Relaxed structures: InGa2SbBi2

In InGa2SbBi2, one Ga atom in 8 (next to 4 Bi) was replaced by Si, Ge or Pb. All runs used one cell of 24 atoms, in which the atoms and the lattice relaxed.

InGa2SbBi2 (P3m1), relaxed in PBEsol (VASP):
{"group": "P3m1", "cell": {"a": 4.529, "c": 11.042}, "sites": [["Bi", "1b", "1/3", "2/3", 0.6756], ["Bi", "1c", "2/3", "1/3", 0.0028], ["Ga", "1a", 0, 0, 0.082], ["Ga", "1c", "2/3", "1/3", 0.7546], ["In", "1b", "1/3", "2/3", 0.4127], ["Sb", "1a", 0, 0, 0.3223]]}

InGa2SbBi2 (P3m1), relaxed in LDA (CP2K):
{"group": "P3m1", "cell": {"a": 4.479, "c": 10.923}, "sites": [["Bi", "1a", 0, 0, 0.9976], ["Bi", "1c", "2/3", "1/3", 0.3243], ["Ga", "1a", 0, 0, 0.2453], ["Ga", "1b", "1/3", "2/3", 0.9183], ["In", "1c", "2/3", "1/3", 0.5868], ["Sb", "1b", "1/3", "2/3", 0.6777]]}

Si substituting for Ga (next to 4 Bi) in InGa2SbBi2 (P3m1), 1 in 8, relaxed in r2SCAN (VASP):
{"group": "P3m1", "cell": {"a": 9.107, "c": 11.137}, "sites": [["Bi", "1a", 0, 0, 0.0001], ["Bi", "1b", "1/3", "2/3", 0.3278], ["Bi", "3d", 0.3322, 0.1661, 0.3238], ["Bi", "3d", 0.5008, 0.0016, 0.9959], ["Ga", "1c", "2/3", "1/3", 0.9129], ["Ga", "3d", 0.0046, 0.5023, 0.2418], ["Ga", "3d", 0.1678, 0.3356, 0.9202], ["In", "1b", "1/3", "2/3", 0.5913], ["In", "3d", 0.33, 0.165, 0.5878], ["Sb", "1c", "2/3", "1/3", 0.6726], ["Sb", "3d", 0.1662, 0.3324, 0.6807], ["Si", "1a", 0, 0, 0.2444]]}

Si substituting for Ga (next to 4 Bi) in InGa2SbBi2 (P3m1), 1 in 8, relaxed in PBEsol (VASP):
{"group": "P3m1", "cell": {"a": 9.059, "c": 11.089}, "sites": [["Bi", "1a", 0, 0, 0.0001], ["Bi", "1b", "1/3", "2/3", 0.3287], ["Bi", "3d", 0.3321, 0.166, 0.3239], ["Bi", "3d", 0.5011, 0.0022, 0.9959], ["Ga", "1c", "2/3", "1/3", 0.9118], ["Ga", "3d", 0.0049, 0.5024, 0.2419], ["Ga", "3d", 0.1679, 0.3357, 0.9206], ["In", "1b", "1/3", "2/3", 0.5918], ["In", "3d", 0.3295, 0.1648, 0.5874], ["Sb", "1c", "2/3", "1/3", 0.6714], ["Sb", "3d", 0.1661, 0.3322, 0.6809], ["Si", "1a", 0, 0, 0.2444]]}

Si substituting for Ga (next to 4 Bi) in InGa2SbBi2 (P3m1), 1 in 8, relaxed in LDA (CP2K):
{"group": "P3m1", "cell": {"a": 8.964, "c": 10.97}, "sites": [["Bi", "1a", 0, 0, 0.9999], ["Bi", "1b", "1/3", "2/3", 0.3281], ["Bi", "3d", 0.3328, 0.1664, 0.324], ["Bi", "3d", 0.5009, 0.0018, 0.9962], ["Ga", "1c", "2/3", "1/3", 0.9133], ["Ga", "3d", 0.0046, 0.5023, 0.242], ["Ga", "3d", 0.1678, 0.3356, 0.9206], ["In", "1b", "1/3", "2/3", 0.5908], ["In", "3d", 0.33, 0.165, 0.5871], ["Sb", "1c", "2/3", "1/3", 0.6724], ["Sb", "3d", 0.1662, 0.3324, 0.6805], ["Si", "1a", 0, 0, 0.2444]]}

Ge substituting for Ga (next to 4 Bi) in InGa2SbBi2 (P3m1), 1 in 8, relaxed in r2SCAN (VASP):
{"group": "P3m1", "cell": {"a": 9.124, "c": 11.137}, "sites": [["Bi", "1a", 0, 0, 0.9961], ["Bi", "1b", "1/3", "2/3", 0.3268], ["Bi", "3d", 0.3389, 0.1695, 0.3252], ["Bi", "3d", 0.5005, 0.001, 0.996], ["Ga", "1c", "2/3", "1/3", 0.9155], ["Ga", "3d", 0.0037, 0.5019, 0.2422], ["Ga", "3d", 0.1678, 0.3356, 0.9189], ["Ge", "1a", 0, 0, 0.246], ["In", "1b", "1/3", "2/3", 0.5896], ["In", "3d", 0.3319, 0.166, 0.5886], ["Sb", "1c", "2/3", "1/3", 0.6758], ["Sb", "3d", 0.1665, 0.333, 0.6792]]}

Ge substituting for Ga (next to 4 Bi) in InGa2SbBi2 (P3m1), 1 in 8, relaxed in PBEsol (VASP):
{"group": "P3m1", "cell": {"a": 9.078, "c": 11.095}, "sites": [["Bi", "1a", 0, 0, 0.9962], ["Bi", "1b", "1/3", "2/3", 0.328], ["Bi", "3d", 0.3389, 0.1694, 0.3253], ["Bi", "3d", 0.5007, 0.0013, 0.9958], ["Ga", "1c", "2/3", "1/3", 0.9149], ["Ga", "3d", 0.0045, 0.5022, 0.242], ["Ga", "3d", 0.1678, 0.3355, 0.9191], ["Ge", "1a", 0, 0, 0.246], ["In", "1b", "1/3", "2/3", 0.5905], ["In", "3d", 0.3317, 0.1658, 0.5882], ["Sb", "1c", "2/3", "1/3", 0.6751], ["Sb", "3d", 0.1663, 0.3327, 0.6794]]}

Ge substituting for Ga (next to 4 Bi) in InGa2SbBi2 (P3m1), 1 in 8, relaxed in LDA (CP2K):
{"group": "P3m1", "cell": {"a": 8.981, "c": 10.972}, "sites": [["Bi", "1a", 0, 0, 0.9965], ["Bi", "1b", "1/3", "2/3", 0.3273], ["Bi", "3d", 0.3392, 0.1696, 0.3253], ["Bi", "3d", 0.5005, 0.0011, 0.9961], ["Ga", "1c", "2/3", "1/3", 0.9157], ["Ga", "3d", 0.0041, 0.502, 0.2421], ["Ga", "3d", 0.1676, 0.3353, 0.9193], ["Ge", "1a", 0, 0, 0.2462], ["In", "1b", "1/3", "2/3", 0.5895], ["In", "3d", 0.3319, 0.1659, 0.5879], ["Sb", "1c", "2/3", "1/3", 0.6756], ["Sb", "3d", 0.1664, 0.3328, 0.6791]]}

Pb substituting for Ga (next to 4 Bi) in InGa2SbBi2 (P3m1), 1 in 8, relaxed in r2SCAN (VASP):
{"group": "P3m1", "cell": {"a": 9.182, "c": 11.238}, "sites": [["Bi", "1a", 0, 0, 0.9817], ["Bi", "1b", "1/3", "2/3", 0.3254], ["Bi", "3d", 0.0004, 0.5002, 0.9957], ["Bi", "3d", 0.3599, 0.18, 0.3317], ["Ga", "1c", "2/3", "1/3", 0.9219], ["Ga", "3d", 0.005, 0.5025, 0.2407], ["Ga", "3d", 0.1684, 0.3367, 0.9139], ["In", "1b", "1/3", "2/3", 0.5856], ["In", "3d", 0.3365, 0.1683, 0.5926], ["Pb", "1a", 0, 0, 0.2494], ["Sb", "1c", "2/3", "1/3", 0.6852], ["Sb", "3d", 0.1675, 0.335, 0.6757]]}

Pb substituting for Ga (next to 4 Bi) in InGa2SbBi2 (P3m1), 1 in 8, relaxed in PBEsol (VASP):
{"group": "P3m1", "cell": {"a": 9.133, "c": 11.184}, "sites": [["Bi", "1a", 0, 0, 0.9829], ["Bi", "1b", "1/3", "2/3", 0.3269], ["Bi", "3d", 0.0005, 0.5002, 0.9951], ["Bi", "3d", 0.3612, 0.1806, 0.3315], ["Ga", "1c", "2/3", "1/3", 0.9216], ["Ga", "3d", 0.0066, 0.5033, 0.2401], ["Ga", "3d", 0.1682, 0.3365, 0.9142], ["In", "1b", "1/3", "2/3", 0.5869], ["In", "3d", 0.3364, 0.1682, 0.5921], ["Pb", "1a", 0, 0, 0.2506], ["Sb", "1c", "2/3", "1/3", 0.6847], ["Sb", "3d", 0.1672, 0.3343, 0.6758]]}

Pb substituting for Ga (next to 4 Bi) in InGa2SbBi2 (P3m1), 1 in 8, relaxed in LDA (CP2K):
{"group": "P3m1", "cell": {"a": 9.028, "c": 11.056}, "sites": [["Bi", "1a", 0, 0, 0.9833], ["Bi", "1b", "1/3", "2/3", 0.3259], ["Bi", "3d", 0.3569, 0.1784, 0.3309], ["Bi", "3d", 0.5001, 0.0001, 0.996], ["Ga", "1c", "2/3", "1/3", 0.9207], ["Ga", "3d", 0.0054, 0.5027, 0.2409], ["Ga", "3d", 0.1686, 0.3372, 0.9152], ["In", "1b", "1/3", "2/3", 0.5858], ["In", "3d", 0.3354, 0.1677, 0.5916], ["Pb", "1a", 0, 0, 0.2482], ["Sb", "1c", "2/3", "1/3", 0.6831], ["Sb", "3d", 0.1674, 0.3348, 0.6764]]}
